Relaxed structures: Sn3GeO8

The Ge and Sn atoms of Sn3GeO8 were arranged in different patterns on the sites that they share. All patterns used one cell of 24 atoms with 8 of these sites, and the atoms and the lattice relaxed.

Sn3GeO8 (Pmm2), relaxed in PBEsol (VASP):
{"group": "Pmm2", "cell": {"a": 6.633, "b": 6.648, "c": 6.275}, "sites": [["Ge", "1c", 0.5, 0, 0.2653], ["Ge", "1d", 0.5, 0.5, 0.0227], ["O", "2e", 0.1947, 0, 0.7662], ["O", "2e", 0.206, 0, 0.2672], ["O", "2f", 0.3113, 0.5, 0.2507], ["O", "2f", 0.315, 0.5, 0.7852], ["O", "2g", 0, 0.3031, 0.0172], ["O", "2g", 0, 0.3076, 0.5173], ["O", "2h", 0.5, 0.1879, 0.5016], ["O", "2h", 0.5, 0.1959, 0.0329], ["Sn", "1a", 0, 0, 0.0197], ["Sn", "1a", 0, 0, 0.5137], ["Sn", "1b", 0, 0.5, 0.2638], ["Sn", "1b", 0, 0.5, 0.7709], ["Sn", "1c", 0.5, 0, 0.7706], ["Sn", "1d", 0.5, 0.5, 0.5145]]}

Sn3GeO8 (Pmmm), relaxed in PBEsol (VASP):
{"group": "Pmmm", "cell": {"a": 3.142, "b": 6.608, "c": 6.673}, "sites": [["Ge", "1f", 0.5, 0.5, 0], ["O", "2o", 0.5, 0.2069, 0], ["O", "2p", 0.5, 0.3056, 0.5], ["O", "2q", 0, 0, 0.3045], ["O", "2r", 0, 0.5, 0.1818], ["Sn", "1a", 0, 0, 0], ["Sn", "1d", 0.5, 0, 0.5], ["Sn", "1g", 0, 0.5, 0.5]]}
